Mg3Si2GeP6 (C2)

Mg3Si2GeP6 was derived from ZnGeP2 (P-4m2) by replacing 66.7% of the Ge by Si in an ordered pattern, then replacing Zn by Mg.

The geometry is from r2SCAN (our DFT code, 500 eV cutoff) under symmetry constraints. Single-point runs followed with the hybrid HSE06 (our DFT code). Values from PBEsol (our DFT code) follow a separate relaxation.

Computing times, on virtual CPUs of a shared Intel Xeon server
Method | k-points | One run
r2SCAN (our DFT code) | 7×7×5 | 4.5 min on 2 CPUs
r2SCAN (VASP) | 7×7×5 | not given
PBEsol (our DFT code) | 7×7×5 | 4.1 min on 1 CPU
LAK (VASP) | 7×7×5 | not given
TASK (VASP) | 7×7×5 | not given
r2SCANh (our DFT code) | 4×4×3 | 2.9 min on 2 CPUs
HSE06 (our DFT code) | 7×7×5 | 6.5 min on 8 CPUs
One run is the wall time to compute the 12-atom cell from scratch, at fixed geometry with those k-points, plus any analysis of its bands, orbitals and charges, which differs between methods.

The formation energy's elemental references include orthorhombic P.

The crystal is monoclinic (C2). Its primitive cell in POSCAR format:
Mg3Si2GeP6
1.0
3.7786 -3.7786 0
-3.779 -0.0004 -5.925
3.7794 3.7794 -5.9249
P Mg Si Ge
6 3 2 1
Direct
0.5805 0.6445 0.0813
0.9079 0.3139 0.4066
0.2357 0.9899 0.7364
0.9125 0.3435 0.9303
0.2606 0.0194 0.2601
0.6027 0.6888 0.5854
0.0006 0.9994 0.0021
0.3315 0.6667 0.3333
0.6678 0.3339 0.6646
0.6652 0.3303 0.1698
0.0015 0.003 0.4968
0.3334 0.6667 0.8333

Mg has 4 P at 2.50 Å; Si has 4 P at 2.28 Å; Ge has 4 P at 2.37 Å.

Method | Band gap (eV) | Formation energy (eV/atom) | Volume per atom (Å³) | Harmonic-mean electron mass (m_e)
r2SCAN | 0.85 | −0.401 | 21.15 | n/a
HSE06 | 1.31 | n/a | n/a | 0.231
PBEsol | 0.46 | −0.296 | 21.03 | n/a

In r2SCAN the gap is nearly direct; the valence edge is mainly P p.

At 0 K, the machine-learned potential SevenNet-l3i5 finds no imaginary vibration in a supercell of 24 atoms.